Relaxed structures: Sn2PtS6

One point defect at a time was put into a sheet of Sn2PtS6: Sn-on-S antisite (next to 3 Sn); S vacancy (next to 1 Pt and 2 Sn); Sn vacancy. The perfect cell has 27 atoms. Its lattice was held, and the atoms relaxed.

A sheet of Sn2PtS6, relaxed in HSE06:
27
Lattice="8.1481 7.101 0 -10.2071 3.5542 0 0 0 16.0482" pbc="T T F"
S -5.114 4.538 6.549
S 4.407 4.536 6.549
S 3.721 8.088 6.549
S 1.561 2.144 6.647
S 0.874 5.696 6.647
S 0.188 9.247 6.647
S -1.575 3.38 6.748
S -2.262 6.932 6.748
S 7.259 6.929 6.748
Pt -0.343 1.776 8.024
Sn -3.736 2.963 8.039
Sn -7.158 4.143 8.009
Sn 2.363 4.141 8.009
Pt -1.029 5.328 8.024
Sn -4.422 6.514 8.039
Sn 5.099 6.512 8.039
Sn 1.677 7.693 8.009
Pt -1.716 8.879 8.024
S -9.318 3.726 9.3
S 0.203 3.724 9.3
S -0.483 7.275 9.3
S -2.247 1.408 9.401
S -2.933 4.96 9.401
S -3.62 8.512 9.401
S -5.78 2.568 9.499
S -6.466 6.119 9.499
S 3.055 6.117 9.499

A sheet of Sn2PtS6, relaxed in PBEsol:
27
Lattice="8.1372 7.0923 0 -10.1937 3.5503 0 0 0 16.0482" pbc="T T F"
S -5.11 4.533 6.525
S 4.398 4.53 6.525
S 3.713 8.077 6.525
S 1.551 2.14 6.636
S 0.865 5.687 6.636
S 0.18 9.235 6.636
S -1.566 3.377 6.745
S -2.251 6.925 6.745
S 7.257 6.922 6.745
Pt -0.343 1.774 8.024
Sn -3.738 2.958 8.039
Sn -7.142 4.14 8.009
Sn 2.367 4.137 8.009
Pt -1.028 5.321 8.024
Sn -4.423 6.505 8.039
Sn 5.085 6.503 8.039
Sn 1.681 7.685 8.009
Pt -1.714 8.869 8.024
S -9.313 3.72 9.303
S 0.195 3.718 9.303
S -0.491 7.265 9.303
S -2.236 1.408 9.412
S -2.922 4.955 9.412
S -3.607 8.503 9.412
S -5.769 2.565 9.523
S -6.455 6.113 9.523
S 3.053 6.11 9.523

A neutral Sn-on-S antisite (next to 3 Sn) in a sheet of Sn2PtS6, 27-atom cell, relaxed in HSE06:
27
Lattice="8.1481 7.101 0 -10.2071 3.5542 0 0 0 16.0482" pbc="T T F"
Sn -4.969 4.566 5.851
S 1.409 2.203 6.558
S 4.454 4.371 6.551
S 3.703 8.258 6.551
S 0.069 9.136 6.558
S 0.854 5.692 6.661
S 7.22 6.922 6.759
S -1.639 3.415 6.863
S -2.307 6.875 6.863
Sn -7.153 4.144 7.724
Pt -0.37 1.781 8.036
Sn 2.373 4.094 7.953
Sn 5.098 6.512 8.043
Sn 1.668 7.74 7.953
Pt -1.739 8.864 8.036
Pt -0.999 5.334 8.119
Sn -3.713 3.055 8.327
Sn -4.366 6.437 8.327
S -9.219 3.745 9.199
S 0.253 3.694 9.324
S -0.448 7.322 9.324
S 3.055 6.117 9.414
S -2.245 1.367 9.473
S -5.854 2.588 9.507
S -6.527 6.073 9.507
S -3.633 8.551 9.473
S -2.77 4.991 9.695

A neutral Sn-on-S antisite (next to 3 Sn) in a sheet of Sn2PtS6, 27-atom cell, relaxed in PBEsol:
27
Lattice="8.1372 7.0923 0 -10.1937 3.5503 0 0 0 16.0482" pbc="T T F"
Sn -4.914 4.57 5.899
S 1.403 2.19 6.544
S 4.457 4.343 6.524
S 3.698 8.273 6.524
S 0.061 9.133 6.544
S 0.844 5.683 6.642
S 7.223 6.916 6.749
S -1.637 3.413 6.855
S -2.304 6.865 6.855
Sn -7.129 4.143 7.731
Sn 2.374 4.086 7.944
Sn 1.668 7.735 7.944
Pt -0.374 1.776 8.031
Sn 5.081 6.502 8.027
Pt -1.741 8.855 8.031
Pt -0.997 5.327 8.113
Sn -3.721 3.056 8.341
Sn -4.371 6.42 8.341
S -9.215 3.739 9.2
S 0.244 3.686 9.322
S -0.456 7.313 9.322
S 3.05 6.109 9.423
S -2.235 1.36 9.476
S -5.866 2.583 9.538
S -6.538 6.06 9.538
S -3.624 8.548 9.476
S -2.742 4.99 9.716

A neutral Sn-on-S antisite (next to 3 Sn) in a sheet of Sn2PtS6, 27-atom cell, relaxed in r2SCAN:
27
Lattice="8.1781 7.1263 0 -10.2443 3.5665 0 0 0 16.0482" pbc="T T F"
Sn -5.009 4.578 5.859
S 4.463 4.403 6.534
S 3.716 8.27 6.534
S 1.426 2.207 6.557
S 0.08 9.176 6.557
S 0.863 5.713 6.65
S 7.248 6.947 6.746
S -1.637 3.426 6.842
S -2.309 6.903 6.842
Sn -7.177 4.159 7.748
Pt -0.37 1.788 8.037
Sn 2.383 4.113 7.96
Sn 5.113 6.534 8.039
Sn 1.677 7.764 7.96
Pt -1.744 8.896 8.037
Pt -1.002 5.352 8.114
Sn -3.728 3.063 8.308
Sn -4.385 6.461 8.308
S -9.259 3.757 9.222
S 0.254 3.709 9.338
S -0.449 7.345 9.338
S 3.067 6.139 9.433
S -2.259 1.375 9.476
S -5.868 2.593 9.522
S -6.546 6.1 9.522
S -3.651 8.575 9.476
S -2.79 5.007 9.692

A neutral S vacancy (next to 1 Pt and 2 Sn) in a sheet of Sn2PtS6, 27-atom cell, relaxed in HSE06:
26
Lattice="8.1481 7.101 0 -10.2071 3.5542 0 0 0 16.0482" pbc="T T F"
S -5.167 4.508 6.601
S 4.346 4.544 6.601
S 0.899 5.661 6.597
S 3.747 8.093 6.591
S 0.199 9.288 6.597
S -1.589 3.361 6.701
S -2.26 6.932 6.694
S 7.239 6.941 6.701
Pt -0.266 1.791 7.856
Pt -1.011 5.318 7.955
Sn -4.417 6.515 7.978
Sn 1.693 7.696 7.98
Pt -1.702 8.895 7.955
Sn -7.061 4.003 8.147
Sn 2.4 4.308 8.147
Sn -3.626 2.89 8.163
Sn 5.174 6.62 8.163
S 0.234 3.659 9.14
S -9.313 3.797 9.14
S -0.459 7.28 9.229
S -2.902 4.989 9.37
S -6.523 6.108 9.445
S -3.58 8.496 9.37
S -5.795 2.523 9.579
S 3.024 6.153 9.579
S -2.636 1.333 9.761

A neutral S vacancy (next to 1 Pt and 2 Sn) in a sheet of Sn2PtS6, 27-atom cell, relaxed in PBEsol:
26
Lattice="8.1372 7.0923 0 -10.1937 3.5503 0 0 0 16.0482" pbc="T T F"
S 3.737 8.082 6.547
S -5.156 4.506 6.571
S 4.345 4.537 6.571
S 0.884 5.65 6.591
S 0.183 9.276 6.591
S -1.557 3.349 6.709
S -2.245 6.926 6.698
S 7.254 6.952 6.709
Pt -0.279 1.786 7.905
Pt -1.009 5.312 7.966
Sn -4.414 6.507 7.987
Sn 1.702 7.689 7.979
Pt -1.699 8.884 7.966
Sn -3.642 2.894 8.134
Sn -7.063 4.014 8.133
Sn 2.392 4.284 8.133
Sn 5.15 6.597 8.134
S 0.218 3.656 9.171
S -9.315 3.786 9.171
S -0.464 7.27 9.238
S -2.893 4.979 9.384
S -3.572 8.492 9.384
S -6.51 6.102 9.469
S -5.78 2.528 9.584
S 3.03 6.141 9.584
S -2.614 1.335 9.731

A neutral S vacancy (next to 1 Pt and 2 Sn) in a sheet of Sn2PtS6, 27-atom cell, relaxed in r2SCAN:
26
Lattice="8.1781 7.1263 0 -10.2443 3.5665 0 0 0 16.0482" pbc="T T F"
S -5.18 4.527 6.584
S 4.369 4.559 6.584
S 0.9 5.68 6.587
S 3.757 8.121 6.575
S 0.196 9.322 6.587
S -1.586 3.364 6.696
S -2.268 6.956 6.684
S 7.271 6.978 6.696
Pt -0.263 1.798 7.872
Pt -1.014 5.335 7.96
Sn -4.432 6.538 7.983
Sn 1.701 7.723 7.982
Pt -1.709 8.928 7.96
Sn -7.092 4.027 8.134
Sn 2.408 4.312 8.134
Sn -3.649 2.902 8.157
Sn 5.185 6.638 8.157
S 0.236 3.67 9.161
S -9.347 3.813 9.161
S -0.459 7.306 9.244
S -2.914 5.002 9.384
S -3.596 8.529 9.384
S -6.547 6.13 9.455
S -5.821 2.54 9.581
S 3.033 6.165 9.581
S -2.635 1.339 9.754

A neutral Sn vacancy in a sheet of Sn2PtS6, 27-atom cell, relaxed in HSE06:
26
Lattice="8.1481 7.101 0 -10.2071 3.5542 0 0 0 16.0482" pbc="T T F"
S -4.837 4.592 6.081
S 4.305 4.62 6.531
S 3.657 7.972 6.531
S -1.348 3.353 6.675
S 0.883 5.697 6.716
S -2.061 7.041 6.675
S 7.446 6.965 6.909
S 1.919 1.964 7.297
S 0.454 9.548 7.297
Sn -3.685 3.042 7.573
Sn -4.345 6.46 7.573
Pt -1.031 5.327 8.022
Sn 5.196 6.531 8.031
Pt -0.285 1.777 8.231
Sn 2.358 4.293 8.184
Sn 1.728 7.55 8.184
Pt -1.661 8.9 8.231
S -6.366 2.751 8.964
S -6.942 5.731 8.964
S -3.103 4.927 9.191
S -2.391 1.531 9.292
S -3.708 8.344 9.292
S 0.156 3.808 9.413
S -0.495 7.179 9.413
S -9.667 3.659 9.708
S 3.183 6.142 9.664

A neutral Sn vacancy in a sheet of Sn2PtS6, 27-atom cell, relaxed in PBEsol:
26
Lattice="8.1372 7.0923 0 -10.1937 3.5503 0 0 0 16.0482" pbc="T T F"
S -4.831 4.587 6.073
S 4.29 4.618 6.496
S 3.645 7.955 6.496
S -1.363 3.341 6.692
S 0.846 5.683 6.685
S -2.077 7.034 6.692
S 7.452 6.96 6.902
S 1.927 1.942 7.294
S 0.455 9.558 7.294
Sn -3.726 3.032 7.615
Sn -4.384 6.441 7.615
Pt -1.04 5.319 8.026
Sn 5.182 6.521 8.021
Pt -0.278 1.78 8.228
Sn 2.363 4.291 8.151
Sn 1.735 7.541 8.151
Pt -1.651 8.887 8.228
S -6.343 2.773 8.971
S -6.91 5.706 8.971
S -3.088 4.923 9.229
S -2.365 1.521 9.309
S -3.684 8.35 9.309
S 0.16 3.803 9.406
S -0.491 7.173 9.406
S -9.636 3.658 9.713
S 3.192 6.137 9.667

A neutral Sn vacancy in a sheet of Sn2PtS6, 27-atom cell, relaxed in r2SCAN:
26
Lattice="8.1781 7.1263 0 -10.2443 3.5665 0 0 0 16.0482" pbc="T T F"
S -4.846 4.61 6.07
S 4.321 4.636 6.506
S 3.671 8 6.506
S -1.367 3.355 6.672
S 0.872 5.714 6.69
S -2.085 7.07 6.672
S 7.478 6.991 6.9
S 1.934 1.97 7.298
S 0.463 9.585 7.298
Sn -3.721 3.05 7.591
Sn -4.383 6.476 7.591
Pt -1.041 5.345 8.021
Sn 5.211 6.553 8.021
Pt -0.283 1.783 8.24
Sn 2.365 4.31 8.159
Sn 1.735 7.574 8.159
Pt -1.664 8.933 8.24
S -6.363 2.759 8.972
S -6.944 5.762 8.972
S -3.114 4.944 9.211
S -2.398 1.527 9.307
S -3.723 8.382 9.307
S 0.162 3.825 9.422
S -0.491 7.203 9.422
S -9.692 3.673 9.736
S 3.192 6.163 9.657
